Computed properties of Sn4GeS5 (R-3m)

Sn4GeS5 was built from Sn4GeTe5 (R-3m) by replacing Te by S.

Method
The geometry is from PBEsol (our DFT code, 420 eV cutoff) under symmetry constraints. Values from the machine-learned potential MACE-MPA-0 and r2SCAN (our DFT code) follow a separate relaxation.

Computing times, on virtual CPUs of a shared AMD EPYC server
Method | k-points | One run
PBEsol (our DFT code) | 8×8×8 | 62 s on 1 CPU
r2SCAN (our DFT code) | 8×8×8 | 65 s on 1 CPU
HSE06 (VASP) | 4×4×4 | not given
MACE-MPA-0 | n/a | under 1 s on 1 CPU
One run is the wall time to compute the 10-atom cell from scratch, at fixed geometry with those k-points, plus any analysis of its bands, orbitals and charges, which differs between methods. Semilocal runs correct the energies, forces and stresses of HSE06 (VASP) for a coarse k-mesh, and a single run's time leaves them out.

A machine-learned potential finds that this structure, once disturbed, distorts and gains at least 40 meV per atom. The formation energy's elemental references include the S8 molecule.

Structure
The crystal is trigonal (R-3m). Its primitive cell in POSCAR format:
Sn4GeS5
1.0
1.9988 3.4621 0
-1.9988 3.4621 0
0 -2.3081 16.3899
Ge Sn S
1 4 5
Direct
0 0 0
0.201 0.201 0.603
0.799 0.799 0.397
0.3969 0.3969 0.1908
0.6031 0.6031 0.8092
0.5 0.5 0.5
0.098 0.098 0.2939
0.902 0.902 0.7061
0.3038 0.3038 0.9115
0.6962 0.6962 0.0885

Sn has 6 S at 2.85 to 2.86 Å; Ge has 6 S at 2.73 Å.

Properties
Property | PBEsol | MACE-MPA-0 | r2SCAN
Formation energy (eV/atom) | −0.425 | −0.354 | −0.351
Volume per atom (Å³) | 22.68 | 24.09 | 23.49
Bulk modulus (GPa) | 63 | 61 | 60
Shear modulus (GPa) | 36 | 23 | 36
Debye temperature from elasticity (K) | 308 | 249 | 310
Highest TO phonon at Γ (cm⁻¹) | 233 | 237 | 234

It has no band gap in PBEsol.

Stability
The polar vibrations of monochalcogenides of Ge, Sn or Pb are sensitive to the pseudopotential, the basis and, with a narrow gap or none, the k-mesh. Under one functional, two programs can differ on them by tens of cm⁻¹, and even on whether the cell is stable, so a difference between methods needn't come from the functional. At 0 K, PBEsol finds it unstable, with imaginary vibration at the zone centre (down to 50i cm⁻¹).